Relaxed structures: CuGaI4

Hydrostatic pressure was applied to CuGaI4. The atoms and the lattice relaxed at each pressure.

CuGaI4 (P2/m), at 1.5 GPa, relaxed in r2SCAN+D3(BJ) (VASP):
{"group": "P2/m", "cell": {"a": 6.484, "b": 3.966, "c": 6.822, "beta": 90.15}, "sites": [["Cu", "1a", 0, 0, 0], ["Ga", "1f", 0, 0.5, 0.5], ["I", "2m", 0.2523, 0, 0.6691], ["I", "2n", 0.2438, 0.5, 0.1716]]}

CuGaI4 (P2/m), at 1.5 GPa, relaxed in PBE+D3(BJ) (GPAW):
{"group": "P2/m", "cell": {"a": 6.391, "b": 3.956, "c": 6.815, "beta": 90.57}, "sites": [["Cu", "1a", 0, 0, 0], ["Ga", "1f", 0, 0.5, 0.5], ["I", "2m", 0.2587, 0, 0.6704], ["I", "2n", 0.2496, 0.5, 0.1693]]}

CuGaI4 (P2/m), at 3 GPa, relaxed in r2SCAN+D3(BJ) (VASP):
{"group": "P2/m", "cell": {"a": 6.353, "b": 3.923, "c": 6.757, "beta": 90.15}, "sites": [["Cu", "1a", 0, 0, 0], ["Ga", "1f", 0, 0.5, 0.5], ["I", "2m", 0.2564, 0, 0.6694], ["I", "2n", 0.2491, 0.5, 0.17]]}

CuGaI4 (P2/m), at 3 GPa, relaxed in PBE+D3(BJ) (GPAW):
{"group": "P2/m", "cell": {"a": 6.273, "b": 3.913, "c": 6.745, "beta": 90.51}, "sites": [["Cu", "1a", 0, 0, 0], ["Ga", "1f", 0, 0.5, 0.5], ["I", "2m", 0.2625, 0, 0.6707], ["I", "2n", 0.2546, 0.5, 0.1679]]}

CuGaI4 (P2/m), at 4.5 GPa, relaxed in r2SCAN+D3(BJ) (VASP):
{"group": "P2/m", "cell": {"a": 6.256, "b": 3.886, "c": 6.699, "beta": 90.17}, "sites": [["Cu", "1a", 0, 0, 0], ["Ga", "1f", 0, 0.5, 0.5], ["I", "2m", 0.2594, 0, 0.6696], ["I", "2n", 0.253, 0.5, 0.1689]]}

CuGaI4 (P2/m), at 4.5 GPa, relaxed in PBE+D3(BJ) (GPAW):
{"group": "P2/m", "cell": {"a": 6.188, "b": 3.875, "c": 6.687, "beta": 90.39}, "sites": [["Cu", "1a", 0, 0, 0], ["Ga", "1f", 0, 0.5, 0.5], ["I", "2m", 0.2653, 0, 0.6707], ["I", "2n", 0.2582, 0.5, 0.1668]]}

CuGaI4 (P2/m), at 6 GPa, relaxed in r2SCAN+D3(BJ) (VASP):
{"group": "P2/m", "cell": {"a": 6.187, "b": 3.853, "c": 6.647, "beta": 90.19}, "sites": [["Cu", "1a", 0, 0, 0], ["Ga", "1f", 0, 0.5, 0.5], ["I", "2m", 0.2617, 0, 0.6698], ["I", "2n", 0.2557, 0.5, 0.1681]]}

CuGaI4 (P2/m), at 6 GPa, relaxed in PBE+D3(BJ) (GPAW):
{"group": "P2/m", "cell": {"a": 6.123, "b": 3.829, "c": 6.645, "beta": 90.14}, "sites": [["Cu", "1a", 0, 0, 0], ["Ga", "1f", 0, 0.5, 0.5], ["I", "2m", 0.268, 0, 0.6699], ["I", "2n", 0.2615, 0.5, 0.1647]]}
